Relaxed structures: HfGeO4

One point defect at a time was put into HfGeO4: O vacancy (next to 1 Ge and 2 Hf); Ge vacancy; Hf-on-Ge antisite. The perfect cell has 24 atoms. Its lattice was held, and the atoms relaxed.

A neutral O vacancy (next to 1 Ge and 2 Hf) in HfGeO4 (Cmmm), 24-atom cell, relaxed in r2SCAN (VASP):
{"group": "Imm2", "cell": {"a": 6.623, "b": 12.177, "c": 6.486}, "sites": [["Ge", "2a", 0, 0, 0.9176], ["Ge", "2b", 0, 0.5, 0.0078], ["Ge", "4d", 0, 0.2488, 0.0013], ["Hf", "4d", 0, 0.1284, 0.4884], ["Hf", "4d", 0, 0.376, 0.5093], ["O", "2a", 0, 0, 0.3148], ["O", "2b", 0, 0.5, 0.2975], ["O", "2b", 0, 0.5, 0.7174], ["O", "4d", 0, 0.25, 0.7136], ["O", "4d", 0, 0.2505, 0.2926], ["O", "8e", 0.1855, 0.3763, 0.0085], ["O", "8e", 0.186, 0.1279, 0.9979]]}

A neutral O vacancy (next to 1 Ge and 2 Hf) in HfGeO4 (Cmmm), 24-atom cell, relaxed in PBEsol (VASP):
{"group": "Imm2", "cell": {"a": 6.627, "b": 12.173, "c": 6.499}, "sites": [["Ge", "2a", 0, 0, 0.9182], ["Ge", "2b", 0, 0.5, 0.008], ["Ge", "4d", 0, 0.2488, 0.0011], ["Hf", "4d", 0, 0.1285, 0.4879], ["Hf", "4d", 0, 0.376, 0.5097], ["O", "2a", 0, 0, 0.3136], ["O", "2b", 0, 0.5, 0.2985], ["O", "2b", 0, 0.5, 0.7168], ["O", "4d", 0, 0.2496, 0.7127], ["O", "4d", 0, 0.2506, 0.2934], ["O", "8e", 0.1862, 0.3766, 0.0086], ["O", "8e", 0.1869, 0.1286, 0.998]]}

A neutral Ge vacancy in HfGeO4 (Cmmm), 24-atom cell, spin-polarized, relaxed in r2SCAN (VASP):
{"group": "P-1", "cell": {"a": 6.486, "b": 6.623, "c": 7.652, "alpha": 115.64, "beta": 115.08, "gamma": 90.0}, "sites": [["Ge", "1e", 0.5, 0.5, 0], ["Ge", "2i", 0.2665, 0.2461, 0.5323], ["Hf", "2i", 0.1195, 0.5523, 0.2399], ["Hf", "2i", 0.3811, 0.8788, 0.7654], ["O", "2i", 0.0354, 0.7591, 0.4837], ["O", "2i", 0.1528, 0.3078, 0.3108], ["O", "2i", 0.1679, 0.9192, 0.3324], ["O", "2i", 0.2052, 0.4988, 0.0001], ["O", "2i", 0.2993, 0.0018, 0.0013], ["O", "2i", 0.3777, 0.558, 0.758], ["O", "2i", 0.3863, 0.1968, 0.7708], ["O", "2i", 0.4485, 0.7562, 0.4843]]}

A neutral Ge vacancy in HfGeO4 (Cmmm), 24-atom cell, spin-polarized, relaxed in PBEsol (VASP):
{"group": "P-1", "cell": {"a": 6.499, "b": 6.627, "c": 7.654, "alpha": 115.65, "beta": 115.12, "gamma": 90.0}, "sites": [["Ge", "1b", 0, 0, 0.5], ["Ge", "2i", 0.236, 0.2568, 0.9709], ["Hf", "2i", 0.116, 0.6229, 0.7359], ["Hf", "2i", 0.3786, 0.9411, 0.2583], ["O", "2i", 0.0494, 0.7422, 0.0136], ["O", "2i", 0.1157, 0.3044, 0.7296], ["O", "2i", 0.1199, 0.9421, 0.7423], ["O", "2i", 0.202, 0.5016, 0.5016], ["O", "2i", 0.2956, 0.9989, 0.5003], ["O", "2i", 0.3367, 0.5796, 0.17], ["O", "2i", 0.3433, 0.1907, 0.1916], ["O", "2i", 0.4632, 0.745, 0.0128]]}

A neutral Hf-on-Ge antisite in HfGeO4 (Cmmm), 24-atom cell, relaxed in r2SCAN (VASP):
{"group": "Immm", "cell": {"a": 6.486, "b": 6.623, "c": 12.177}, "sites": [["Ge", "2c", 0, 0, 0.5], ["Ge", "4i", 0, 0, 0.2556], ["Hf", "2a", 0, 0, 0], ["Hf", "4j", 0, 0.5, 0.1262], ["Hf", "4j", 0, 0.5, 0.3727], ["O", "4e", 0.1952, 0.5, 0.5], ["O", "4f", 0.2078, 0.5, 0], ["O", "8l", 0, 0.1845, 0.3781], ["O", "8l", 0, 0.19, 0.137], ["O", "8m", 0.2117, 0.5, 0.2494]]}

A neutral Hf-on-Ge antisite in HfGeO4 (Cmmm), 24-atom cell, relaxed in PBEsol (VASP):
{"group": "Immm", "cell": {"a": 6.499, "b": 6.627, "c": 12.173}, "sites": [["Ge", "2c", 0, 0, 0.5], ["Ge", "4i", 0, 0, 0.2555], ["Hf", "2a", 0, 0, 0], ["Hf", "4j", 0, 0.5, 0.1261], ["Hf", "4j", 0, 0.5, 0.3728], ["O", "4e", 0.1952, 0.5, 0.5], ["O", "4f", 0.2072, 0.5, 0], ["O", "8l", 0, 0.1851, 0.3782], ["O", "8l", 0, 0.1902, 0.1367], ["O", "8m", 0.2111, 0.5, 0.2494]]}
